Relaxed structures: AlN

Biaxial strain was applied to AlN in the (0001) plane. Positive strain is tensile. The atoms and the rest of the lattice relaxed, so that the only stress is the imposed one.

AlN (P63mc), -1% biaxial strain in the (0001) plane, relaxed in LDA (VASP):
{"group": "P6_3mc", "cell": {"a": 3.064, "c": 4.983}, "sites": [["Al", "2b", "1/3", "2/3", 0.0005], ["N", "2b", "1/3", "2/3", 0.3795]]}

AlN (P63mc), -1% biaxial strain in the (0001) plane, relaxed in r2SCAN (VASP):
{"group": "P6_3mc", "cell": {"a": 3.074, "c": 5.002}, "sites": [["Al", "2b", "1/3", "2/3", 0.0006], ["N", "2b", "1/3", "2/3", 0.3794]]}

AlN (P63mc), +1% biaxial strain in the (0001) plane, relaxed in LDA (VASP):
{"group": "P6_3mc", "cell": {"a": 3.126, "c": 4.922}, "sites": [["Al", "2b", "1/3", "2/3", 0.9975], ["N", "2b", "1/3", "2/3", 0.3825]]}

AlN (P63mc), +2% biaxial strain in the (0001) plane, relaxed in LDA (VASP):
{"group": "P6_3mc", "cell": {"a": 3.157, "c": 4.889}, "sites": [["Al", "2b", "1/3", "2/3", 0.9959], ["N", "2b", "1/3", "2/3", 0.3841]]}

AlN (P63mc), +2% biaxial strain in the (0001) plane, other dimensions held, relaxed in LDA (VASP):
{"group": "P6_3mc", "cell": {"a": 3.157, "c": 4.953}, "sites": [["Al", "2b", "1/3", "2/3", 0.9974], ["N", "2b", "1/3", "2/3", 0.3826]]}

AlN (P63mc), +2% biaxial strain in the (0001) plane, other dimensions held, relaxed in r2SCAN (VASP):
{"group": "P6_3mc", "cell": {"a": 3.167, "c": 4.975}, "sites": [["Al", "2b", "1/3", "2/3", 0.9977], ["N", "2b", "1/3", "2/3", 0.3823]]}
